Tetragonal ZrNi2SiGe from first principles

ZrNi2SiGe was built from ZrNi2Si2 (I4/mmm) by making a 2 + 2 superlattice of Si and Ge (001) planes.

How was it computed?
VASP relaxed the cell in r2SCAN, with PBE PAW potentials (Si, Ni, Ge_d, Zr_sv), a 500 eV cutoff, Gaussian smearing of 0.1 eV. A copy was also relaxed with the machine-learned potential SevenNet-l3i5.

Computing times, on virtual CPUs of a shared Intel Xeon server
Method | k-points | One run
r2SCAN (VASP) | 9×9×4 | 2.6 min on 4 CPUs
r2SCAN-L (VASP) | 9×9×4 | 5.2 min on 2 CPUs
SevenNet-l3i5 | n/a | under 1 s on 1 CPU
One run is the wall time to compute the 10-atom cell from scratch, at fixed geometry with those k-points, plus any analysis of its bands, orbitals and charges, which differs between methods.

The properties listed below are for a state with no moment on Ni. The density of states is a broadened average over interpolated bands, and can be 20% or more from the value at the Fermi level itself.

What does the calculation predict?
Formation energy (eV/atom): r2SCAN gives −0.721, SevenNet-l3i5 gives −0.705
Volume per atom (Å³): r2SCAN gives 14.10, SevenNet-l3i5 gives 14.50
Bulk modulus (GPa): SevenNet-l3i5 gives 157
Density of states within 0.4 eV of E_F (states/eV per atom): r2SCAN gives 0.60

It has no band gap in r2SCAN, and the states at the Fermi level are mainly Ni d and Zr d.

What is known of its stability?
At 0 K, SevenNet-l3i5 finds no imaginary vibration in a supercell of 40 atoms.

Where are the atoms?
The crystal is tetragonal (P4/mmm). Its primitive cell in extended XYZ format, in Å:
10
Lattice="3.791 0 0 0 3.791 0 0 0 9.8143" pbc="T T T"
Ge 0 0 3.696
Ge 0 0 6.119
Si 1.895 1.895 8.65
Si 1.895 1.895 1.164
Ni 0 1.895 2.368
Ni 1.895 0 7.447
Ni 1.895 0 2.368
Ni 0 1.895 7.447
Zr 0 0 0
Zr 1.895 1.895 4.907